Computed properties of Rb2LiPF6 (Fm-3m)

This crystal was derived from Cs2NaNF6 (Fm-3m) by replacing Cs by Rb, then replacing Na by Li, then replacing N by P.

The geometry is from HSE06 (our DFT code, 420 eV cutoff) under symmetry constraints. Values from r2SCAN (our DFT code) and the machine-learned potential PET-MAD-S 1.6+D3(BJ) follow a separate relaxation.

Computing times, on virtual CPUs of a shared AMD EPYC server
Method | k-points | One run
HSE06 (our DFT code) | 5×5×5 | 40 s on 2 CPUs
HSE06 (VASP) | 3×3×3 | not given
r2SCAN (our DFT code) | 5×5×5 | 13 s on 1 CPU
MS2 (GPAW) | 5×5×5 | not given
MGGAC (VASP) | 5×5×5 | not given
DD-RSH-CAM (VASP) | 3×3×3 | not given
HSE06+BSE (VASP) | 5×5×5 | not given
PET-MAD-S 1.6+D3(BJ) | n/a | 1.8 s on 1 CPU
One run is the wall time to compute the 10-atom cell from scratch, at fixed geometry with those k-points, plus any analysis of its bands, orbitals and charges, which differs between methods. One run of DD-RSH-CAM (VASP) leaves out the run for its permittivity. Semilocal runs correct the energies, forces and stresses of HSE06 (VASP) for a coarse k-mesh, and a single run's time leaves them out. The time of a method with +BSE in its name includes its semilocal bands and screening, but not the run whose gap it borrows.

A machine-learned potential finds that this structure, once disturbed, distorts and gains at least 102 meV per atom. The formation energy's elemental references include orthorhombic P.

Cubic, Fm-3m (No. 225), with a = 8.334 Å
P 4a (0, 0, 0)
F 24e (0, 0, 0.238)
Li 4b (0, 0, 1/2)
Rb 8c (1/4, 1/4, 1/4)

Li has 6 F at 2.18 Å; P has 6 F at 1.99 Å.

Band gap (eV): HSE06 gives 5.38, r2SCAN gives 4.39
Formation energy (eV/atom): HSE06 gives −2.480, r2SCAN gives −2.617, PET-MAD-S 1.6+D3(BJ) gives −2.692
Volume per atom (Å³): HSE06 gives 14.47, r2SCAN gives 14.11, PET-MAD-S 1.6+D3(BJ) gives 13.84
Bulk modulus (GPa): PET-MAD-S 1.6+D3(BJ) gives 48
Shear modulus (GPa): PET-MAD-S 1.6+D3(BJ) gives 24
Debye temperature from elasticity (K): PET-MAD-S 1.6+D3(BJ) gives 347

In HSE06 the gap is indirect. The hybrid DD-RSH-CAM in the program VASP disagrees on the band gap, giving 7.98 eV. Excitons were added by the Bethe-Salpeter equation (HSE06+BSE, in VASP), on PBEsol bands moved rigidly to the gap of HSE06. In tests, such excitons' binding energies lay up to 35% above those of published calculations. The ions are held still. In a polar crystal their screening weakens the real binding, at times severalfold if it is well under 1 eV. The equation's k-mesh and limited bands can put its refractive index 5% off, or 10% near the absorption edge. HSE06's gap is often 1 to 3 eV too narrow in a wide-gap crystal, and about 1 eV in a thin film, which puts the excitons too low by as much, and an index up to 15% too high. In HSE06+BSE, the lowest direct exciton's binding energy is 1.33 eV, the lowest bright exciton's energy is 4.32 eV and the mean refractive index at 589 nm is 1.75. The binding energy counts from the smallest direct gap, and that exciton is bright.

At 0 K, PBEsol in our DFT code finds it unstable, with imaginary vibration at the zone centre (down to 232i cm⁻¹).